Relaxed structures: Zr2Rh4AlPb

In Zr2Rh4AlPb, one Zr atom in 8 was replaced by Sc, Nb or Ta. All runs used one cell of 32 atoms, in which the atoms and the lattice relaxed.

Zr2Rh4AlPb (R-3m), relaxed in PBEsol:
{"group": "R-3m", "cell": {"a": 4.478, "c": 22.787}, "sites": [["Al", "3a", 0, 0, 0], ["Pb", "3b", 0, 0, 0.5], ["Rh", "6c", 0, 0, 0.1102], ["Rh", "6c", 0, 0, 0.3693], ["Zr", "6c", 0, 0, 0.252]]}

Sc substituting for Zr in Zr2Rh4AlPb (R-3m), 1 in 8, relaxed in PBEsol:
{"group": "R3m", "cell": {"a": 8.95, "c": 22.703}, "sites": [["Al", "3a", 0, 0, 0.9994], ["Al", "9b", 0.0016, 0.5008, 0.9998], ["Pb", "3a", 0, 0, 0.5], ["Pb", "9b", 0.1682, 0.3364, 0.8338], ["Rh", "3a", 0, 0, 0.1099], ["Rh", "3a", 0, 0, 0.3696], ["Rh", "3a", 0, 0, 0.6312], ["Rh", "3a", 0, 0, 0.8884], ["Rh", "9b", 0.0004, 0.5002, 0.3697], ["Rh", "9b", 0.1667, 0.3335, 0.9638], ["Rh", "9b", 0.1671, 0.3342, 0.4446], ["Rh", "9b", 0.1678, 0.3356, 0.2223], ["Sc", "3a", 0, 0, 0.2521], ["Zr", "3a", 0, 0, 0.7485], ["Zr", "9b", 0.0001, 0.5, 0.252], ["Zr", "9b", 0.1669, 0.3339, 0.081]]}

Nb substituting for Zr in Zr2Rh4AlPb (R-3m), 1 in 8, relaxed in PBEsol:
{"group": "R3m", "cell": {"a": 8.933, "c": 22.822}, "sites": [["Al", "3a", 0, 0, 0.0003], ["Al", "9b", 0.0008, 0.5004, 0.9997], ["Nb", "3a", 0, 0, 0.7465], ["Pb", "3a", 0, 0, 0.4993], ["Pb", "9b", 0.0014, 0.5007, 0.5002], ["Rh", "3a", 0, 0, 0.1106], ["Rh", "3a", 0, 0, 0.3701], ["Rh", "3a", 0, 0, 0.6331], ["Rh", "3a", 0, 0, 0.8904], ["Rh", "9b", 0.0016, 0.5008, 0.3693], ["Rh", "9b", 0.1668, 0.3336, 0.9645], ["Rh", "9b", 0.167, 0.3341, 0.2234], ["Rh", "9b", 0.1735, 0.3469, 0.4418], ["Zr", "3a", 0, 0, 0.2522], ["Zr", "9b", 0, 0.5, 0.7483], ["Zr", "9b", 0.0003, 0.5001, 0.252]]}

Ta substituting for Zr in Zr2Rh4AlPb (R-3m), 1 in 8, relaxed in PBEsol:
{"group": "R3m", "cell": {"a": 8.934, "c": 22.82}, "sites": [["Al", "3a", 0, 0, 0.0001], ["Al", "9b", 0.1673, 0.3346, 0.3335], ["Pb", "3a", 0, 0, 0.5007], ["Pb", "9b", 0.0006, 0.5003, 0.4997], ["Rh", "3a", 0, 0, 0.1107], ["Rh", "3a", 0, 0, 0.3671], ["Rh", "3a", 0, 0, 0.6298], ["Rh", "3a", 0, 0, 0.8902], ["Rh", "9b", 0.0012, 0.5006, 0.1097], ["Rh", "9b", 0.015, 0.5075, 0.8911], ["Rh", "9b", 0.1667, 0.3335, 0.7021], ["Rh", "9b", 0.168, 0.336, 0.9638], ["Ta", "3a", 0, 0, 0.2546], ["Zr", "3a", 0, 0, 0.7477], ["Zr", "9b", 0.0001, 0.5, 0.2517], ["Zr", "9b", 0.0001, 0.5, 0.7481]]}

Ta substituting for Zr in Zr2Rh4AlPb (R-3m), 1 in 8, relaxed in r2SCAN:
{"group": "R3m", "cell": {"a": 8.978, "c": 23.027}, "sites": [["Al", "3a", 0, 0, 0.9999], ["Al", "9b", 0.0012, 0.5006, 0.9999], ["Pb", "3a", 0, 0, 0.4993], ["Pb", "9b", 0.1668, 0.3335, 0.8335], ["Rh", "3a", 0, 0, 0.1091], ["Rh", "3a", 0, 0, 0.3699], ["Rh", "3a", 0, 0, 0.6334], ["Rh", "3a", 0, 0, 0.8902], ["Rh", "9b", 0.0001, 0.5, 0.6317], ["Rh", "9b", 0.0025, 0.5012, 0.3691], ["Rh", "9b", 0.1673, 0.3345, 0.2244], ["Rh", "9b", 0.1748, 0.3496, 0.4414], ["Ta", "3a", 0, 0, 0.7448], ["Zr", "3a", 0, 0, 0.2527], ["Zr", "9b", 0.1667, 0.3334, 0.0813], ["Zr", "9b", 0.1667, 0.3334, 0.5856]]}
